Relaxed structures: TiS2

Sheets with different numbers of (0001) layers were taken from layered TiS2, stacked as in the bulk. Each sheet stands free in vacuum, and its atoms and in-plane lattice relaxed.

A sheet of TiS2 (P-3m1), 1 layer, relaxed in LDA (CP2K):
3
Lattice="3.3174 0 0 -1.6587 2.8729 0 0 0 15.8623" pbc="T T F"
S 1.659 0.958 6.515
Ti 0 0 7.931
S 0 1.915 9.347

A sheet of TiS2 (P-3m1), 2 layers, relaxed in LDA (CP2K):
6
Lattice="3.3148 0 0 -1.6574 2.8707 0 0 0 21.3695" pbc="T T F"
S 1.657 0.957 6.528
Ti 0 0 7.948
S 0 1.914 9.364
S 1.657 0.957 12.005
Ti 0 0 13.421
S 0 1.914 14.841

A sheet of TiS2 (P-3m1), 3 layers, relaxed in LDA (CP2K):
9
Lattice="3.3142 0 0 -1.6571 2.8702 0 0 0 26.8767" pbc="T T F"
S 1.657 0.957 6.547
Ti 0 0 7.967
S 0 1.913 9.383
S 1.657 0.957 12.02
Ti 0 0 13.438
S 0 1.913 14.857
S 1.657 0.957 17.494
Ti 0 0 18.91
S 0 1.913 20.33

A sheet of TiS2 (P-3m1), 5 layers, relaxed in PBE+D3(BJ) (GPAW):
15
Lattice="3.3599 0 0 -1.68 2.9098 0 0 0 37.8911" pbc="T T F"
S 1.68 0.97 6.373
Ti 0 0 7.815
S 0 1.94 9.245
S 1.68 0.97 11.952
Ti 0 0 13.386
S 0 1.94 14.817
S 1.68 0.97 17.513
Ti 0 0 18.946
S 0 1.94 20.378
S 1.68 0.97 23.074
Ti 0 0 24.506
S 0 1.94 25.939
S 1.68 0.97 28.646
Ti 0 0 30.076
S 0 1.94 31.518

A sheet of TiS2 (P-3m1), 5 layers, relaxed in LDA (CP2K):
15
Lattice="3.3149 0 0 -1.6575 2.8708 0 0 0 37.8911" pbc="T T F"
S 1.657 0.957 6.629
Ti 0 0 8.047
S 0 1.914 9.465
S 1.657 0.957 12.087
Ti 0 0 13.503
S 0 1.914 14.922
S 1.657 0.957 17.528
Ti 0 0 18.946
S 0 1.914 20.363
S 1.657 0.957 22.969
Ti 0 0 24.388
S 0 1.914 25.804
S 1.657 0.957 28.426
Ti 0 0 29.844
S 0 1.914 31.262
